Relaxed structures: Ce2NiGa10

One point defect at a time was put into Ce2NiGa10: Ni-on-Ga antisite (site 1 of 4); Ga interstitial. The perfect cell has 26 atoms. Its lattice was held, and the atoms relaxed.

Ce2NiGa10 (I4/mmm), spin-polarized, relaxed in r2SCAN (doubtful):
{"group": "I4/mmm", "cell": {"a": 4.31, "c": 25.986}, "sites": [["Ce", "4e", 0, 0, 0.1422], ["Ga", "4d", 0, 0.5, 0.25], ["Ga", "4e", 0, 0, 0.3037], ["Ga", "4e", 0, 0, 0.3961], ["Ga", "8g", 0, 0.5, 0.0488], ["Ni", "2a", 0, 0, 0]]}

A neutral Ni-on-Ga antisite (site 1 of 4) in Ce2NiGa10 (I4/mmm), 26-atom cell, spin-polarized, relaxed in PBEsol:
{"group": "C222", "cell": {"a": 6.027, "b": 25.773, "c": 6.027}, "sites": [["Ce", "8l", 0.2495, 0.1049, 0.7505], ["Ga", "2a", 0, 0, 0], ["Ga", "2b", 0, 0.5, 0], ["Ga", "2d", 0, 0, 0.5], ["Ga", "4g", 0, 0.2007, 0], ["Ga", "4g", 0, 0.2997, 0], ["Ga", "4h", 0, 0.2005, 0.5], ["Ga", "4h", 0, 0.2999, 0.5], ["Ga", "8l", 0.2325, 0.4485, 0.2675], ["Ga", "8l", 0.2482, 0.144, 0.2484], ["Ni", "2c", 0, 0.5, 0.5], ["Ni", "4k", 0.25, 0.25, 0.7496]]}

A neutral Ni-on-Ga antisite (site 1 of 4) in Ce2NiGa10 (I4/mmm), 26-atom cell, spin-polarized, relaxed in r2SCAN (doubtful):
{"group": "C222", "cell": {"a": 6.095, "b": 25.986, "c": 6.095}, "sites": [["Ce", "8l", 0.249, 0.105, 0.751], ["Ga", "2a", 0, 0, 0], ["Ga", "2b", 0, 0.5, 0], ["Ga", "2d", 0, 0, 0.5], ["Ga", "4g", 0, 0.2014, 0], ["Ga", "4g", 0, 0.2993, 0], ["Ga", "4h", 0, 0.201, 0.5], ["Ga", "4h", 0, 0.2991, 0.5], ["Ga", "8l", 0.2327, 0.4484, 0.2673], ["Ga", "8l", 0.2484, 0.1449, 0.2486], ["Ni", "2c", 0, 0.5, 0.5], ["Ni", "4k", 0.25, 0.25, 0.7497]]}

A neutral Ga interstitial in Ce2NiGa10 (I4/mmm), 26-atom cell, spin-polarized, relaxed in PBEsol:
{"group": "Cmmm", "cell": {"a": 6.027, "b": 25.773, "c": 6.027}, "sites": [["Ce", "4i", 0, 0.145, 0], ["Ce", "4j", 0, 0.3547, 0.5], ["Ga", "2b", 0, 0.5, 0], ["Ga", "4i", 0, 0.3055, 0], ["Ga", "4i", 0, 0.3976, 0], ["Ga", "4j", 0, 0.1115, 0.5], ["Ga", "4j", 0, 0.2019, 0.5], ["Ga", "8m", 0.25, 0.25, 0.2394], ["Ga", "16r", 0.2342, 0.0517, 0.266], ["Ni", "2a", 0, 0, 0], ["Ni", "2c", 0, 0.5, 0.5]]}

A neutral Ga interstitial in Ce2NiGa10 (I4/mmm), 26-atom cell, spin-polarized, relaxed in r2SCAN (doubtful):
{"group": "Cmmm", "cell": {"a": 6.095, "b": 25.986, "c": 6.095}, "sites": [["Ce", "4i", 0, 0.1441, 0], ["Ce", "4j", 0, 0.3554, 0.5], ["Ga", "2b", 0, 0.5, 0], ["Ga", "4i", 0, 0.3044, 0], ["Ga", "4i", 0, 0.3978, 0], ["Ga", "4j", 0, 0.1097, 0.5], ["Ga", "4j", 0, 0.2007, 0.5], ["Ga", "8m", 0.25, 0.25, 0.2436], ["Ga", "16r", 0.2349, 0.0507, 0.2654], ["Ni", "2a", 0, 0, 0], ["Ni", "2c", 0, 0.5, 0.5]]}
